Relaxed structures: Fe5Co2Ni3

A uniaxial stress strained Fe5Co2Ni3 along [010]. Positive strain is tensile. Indices refer to the conventional cell of the ordered crystal (P2/m). On the tetragonal axes of the simpler crystal in which Co and Ni aren't told apart, [010] is of the type <100>. The atoms and the rest of the lattice relaxed, so that the only stress is the imposed one.

Fe5Co2Ni3 (P2/m), spin-polarized, relaxed in LDA (CP2K):
{"group": "P2/m", "cell": {"a": 6.041, "b": 2.455, "c": 7.358, "beta": 105.36}, "sites": [["Co", "2n", 0.0978, 0.5, 0.7995], ["Fe", "1c", 0, 0, 0.5], ["Fe", "2m", 0.2008, 0, 0.0993], ["Fe", "2m", 0.3971, 0, 0.6998], ["Ni", "1e", 0.5, 0.5, 0], ["Ni", "2n", 0.303, 0.5, 0.3999]]}

Fe5Co2Ni3 (P2/m), -2% uniaxial strain along [010], spin-polarized, relaxed in PBEsol (VASP):
{"group": "P2/m", "cell": {"a": 6.094, "b": 2.432, "c": 7.502, "beta": 106.24}, "sites": [["Co", "2n", 0.0986, 0.5, 0.7988], ["Fe", "1c", 0, 0, 0.5], ["Fe", "2m", 0.2001, 0, 0.0987], ["Fe", "2m", 0.398, 0, 0.6995], ["Ni", "1e", 0.5, 0.5, 0], ["Ni", "2n", 0.3012, 0.5, 0.399]]}

Fe5Co2Ni3 (P2/m), -1% uniaxial strain along [010], spin-polarized, relaxed in PBEsol (VASP):
{"group": "P2/m", "cell": {"a": 6.087, "b": 2.457, "c": 7.453, "beta": 105.76}, "sites": [["Co", "2n", 0.0984, 0.5, 0.799], ["Fe", "1c", 0, 0, 0.5], ["Fe", "2m", 0.2002, 0, 0.0988], ["Fe", "2m", 0.3975, 0, 0.6996], ["Ni", "1e", 0.5, 0.5, 0], ["Ni", "2n", 0.3016, 0.5, 0.399]]}

Fe5Co2Ni3 (P2/m), +1% uniaxial strain along [010], spin-polarized, relaxed in PBEsol (VASP):
{"group": "P2/m", "cell": {"a": 6.074, "b": 2.506, "c": 7.347, "beta": 104.76}, "sites": [["Co", "2n", 0.0978, 0.5, 0.7997], ["Fe", "1c", 0, 0, 0.5], ["Fe", "2m", 0.2003, 0, 0.099], ["Fe", "2m", 0.3961, 0, 0.6999], ["Ni", "1e", 0.5, 0.5, 0], ["Ni", "2n", 0.3025, 0.5, 0.399]]}

Fe5Co2Ni3 (P2/m), +2% uniaxial strain along [010], spin-polarized, relaxed in PBEsol (VASP):
{"group": "P2/m", "cell": {"a": 6.068, "b": 2.531, "c": 7.291, "beta": 104.21}, "sites": [["Co", "2n", 0.0973, 0.5, 0.8003], ["Fe", "1c", 0, 0, 0.5], ["Fe", "2m", 0.2007, 0, 0.0992], ["Fe", "2m", 0.3949, 0, 0.7001], ["Ni", "1e", 0.5, 0.5, 0], ["Ni", "2n", 0.3033, 0.5, 0.399]]}

Fe5Co2Ni3 (P2/m), +2% uniaxial strain along [010], spin-polarized, relaxed in LDA (CP2K):
{"group": "P2/m", "cell": {"a": 6.023, "b": 2.504, "c": 7.252, "beta": 104.4}, "sites": [["Co", "2n", 0.0969, 0.5, 0.8003], ["Fe", "1c", 0, 0, 0.5], ["Fe", "2m", 0.2013, 0, 0.0997], ["Fe", "2m", 0.3952, 0, 0.7003], ["Ni", "1e", 0.5, 0.5, 0], ["Ni", "2n", 0.3043, 0.5, 0.4]]}

Fe5Co2Ni3 (P2/m), +2% uniaxial strain along [010], other dimensions held, spin-polarized, relaxed in PBEsol (VASP):
{"group": "P2/m", "cell": {"a": 6.08, "b": 2.531, "c": 7.402, "beta": 105.28}, "sites": [["Co", "2n", 0.098, 0.5, 0.7994], ["Fe", "1c", 0, 0, 0.5], ["Fe", "2m", 0.2, 0, 0.0987], ["Fe", "2m", 0.3964, 0, 0.6999], ["Ni", "1e", 0.5, 0.5, 0], ["Ni", "2n", 0.3024, 0.5, 0.3988]]}
